Relaxed structures: FeIr3Zn2

One point defect at a time was put into FeIr3Zn2: Zn-on-Fe antisite; Zn vacancy (site 1 of 3). The perfect cell has 36 atoms. Its lattice was held, and the atoms relaxed.

FeIr3Zn2 (Cmmm), spin-polarized, relaxed in r2SCAN:
{"group": "Cmmm", "cell": {"a": 4.244, "b": 12.73, "c": 5.99}, "sites": [["Fe", "4i", 0, 0.1652, 0], ["Ir", "4k", 0, 0, 0.249], ["Ir", "8n", 0, 0.332, 0.2463], ["Zn", "2b", 0, 0.5, 0], ["Zn", "2c", 0, 0.5, 0.5], ["Zn", "4j", 0, 0.1668, 0.5]]}

A neutral Zn-on-Fe antisite in FeIr3Zn2 (Cmmm), 36-atom cell, spin-polarized, relaxed in r2SCAN:
36
Lattice="-4.2437 0 5.9898 6.3656 -6.3652 0 6.3656 6.3652 0" pbc="T T T"
Fe 6.357 -4.265 -0.001
Fe 8.487 -2.087 0
Zn 2.122 -0.003 0
Zn 10.603 0.004 0.001
Fe 4.252 2.1 0.001
Zn 8.487 2.121 0
Fe 6.38 4.246 0.001
Ir 4.255 -4.227 1.493
Ir 2.124 -2.122 1.493
Ir 6.36 -2.14 1.472
Ir -0.003 -0.006 1.489
Ir 4.247 -0.006 1.486
Ir 8.488 -0.001 1.504
Ir 2.122 2.143 1.465
Ir 6.355 2.133 1.487
Ir 4.247 4.225 1.467
Zn 2.124 -4.24 3.001
Zn 4.246 -2.121 3.004
Zn 8.486 -2.121 2.986
Zn -2.121 0.002 2.997
Zn 2.121 0.002 2.992
Zn 6.366 -0.007 2.995
Zn 0 2.12 2.995
Zn 4.242 2.126 2.989
Zn 6.366 4.239 2.995
Ir 4.244 -4.222 4.525
Ir 2.119 -2.14 4.522
Ir 6.371 -2.14 4.517
Ir 0.003 -0.006 4.5
Ir 4.244 -0.001 4.485
Ir 8.485 -0.006 4.504
Ir 2.111 2.138 4.497
Ir 6.377 2.133 4.503
Ir 4.242 4.243 4.497
Fe -0.014 -2.12 5.989
Zn 2.128 0.004 5.988

A neutral Zn-on-Fe antisite in FeIr3Zn2 (Cmmm), 36-atom cell, spin-polarized, relaxed in PBEsol:
36
Lattice="-4.2148 0 5.9686 6.3223 -6.3264 0 6.3223 6.3264 0" pbc="T T T"
Fe 8.43 -2.065 0
Zn 2.107 -0.003 0
Zn 10.531 0.008 0.006
Fe 4.224 2.073 0.003
Zn 8.43 2.103 0
Fe 6.347 4.227 0.008
Ir 6.315 -2.135 1.442
Ir 2.107 2.139 1.443
Ir 4.217 4.188 1.449
Ir 4.237 -4.186 1.473
Ir 2.114 -2.108 1.486
Ir 0 -0.004 1.483
Ir 4.219 -0.008 1.476
Ir 8.426 -0.015 1.497
Ir 6.3 2.13 1.477
Zn 4.212 -6.318 2.981
Zn 2.116 -4.22 2.983
Zn 6.322 -4.216 2.984
Zn 0 -2.109 2.984
Zn 4.224 -2.11 2.994
Zn 8.421 -2.11 2.974
Zn 2.11 0.009 2.987
Zn 6.322 -0.011 2.984
Zn 4.207 2.106 2.985
Ir 4.216 -4.187 4.526
Ir 2.106 -2.138 4.519
Ir 6.33 -2.135 4.527
Ir 0 -0.004 4.486
Ir 4.219 -0.015 4.472
Ir 8.426 -0.008 4.493
Ir 2.085 2.14 4.496
Ir 6.345 2.13 4.492
Ir 4.209 4.218 4.483
Fe 2.098 -4.253 5.966
Fe -0.025 -2.1 5.96
Zn 2.114 0.008 5.963

A neutral Zn vacancy (site 1 of 3) in FeIr3Zn2 (Cmmm), 36-atom cell, spin-polarized, relaxed in r2SCAN:
{"group": "C2/m", "cell": {"a": 12.709, "b": 12.73, "c": 7.341, "beta": 125.18}, "sites": [["Fe", "4g", 0, 0.3322, 0], ["Fe", "8j", 0.1669, 0.1641, 0.3303], ["Ir", "4i", 0.0805, 0, 0.3952], ["Ir", "4i", 0.0839, 0.5, 0.9198], ["Ir", "4i", 0.2403, 0, 0.2328], ["Ir", "8j", 0.0797, 0.1606, 0.9193], ["Ir", "8j", 0.0842, 0.3302, 0.4174], ["Ir", "8j", 0.2483, 0.332, 0.2547], ["Zn", "2d", 0, 0.5, 0.5], ["Zn", "4h", 0, 0.1635, 0.5], ["Zn", "4i", 0.1654, 0, 0.8204], ["Zn", "4i", 0.1668, 0.5, 0.3404], ["Zn", "8j", 0.1664, 0.3304, 0.8375]]}

A neutral Zn vacancy (site 1 of 3) in FeIr3Zn2 (Cmmm), 36-atom cell, spin-polarized, relaxed in PBEsol:
{"group": "C2/m", "cell": {"a": 12.645, "b": 12.653, "c": 7.307, "beta": 125.23}, "sites": [["Fe", "4g", 0, 0.1672, 0], ["Fe", "8j", 0.1673, 0.3371, 0.0052], ["Ir", "4i", 0.0803, 0.5, 0.77], ["Ir", "4i", 0.0841, 0, 0.2466], ["Ir", "4i", 0.2388, 0.5, 0.2487], ["Ir", "8j", 0.0782, 0.3397, 0.2367], ["Ir", "8j", 0.0846, 0.1713, 0.7524], ["Ir", "8j", 0.2472, 0.1688, 0.238], ["Zn", "2c", 0, 0, 0.5], ["Zn", "4h", 0, 0.3376, 0.5], ["Zn", "4i", 0.1653, 0.5, 0.5136], ["Zn", "4i", 0.1668, 0, 0.9905], ["Zn", "8j", 0.1667, 0.1698, 0.4949]]}
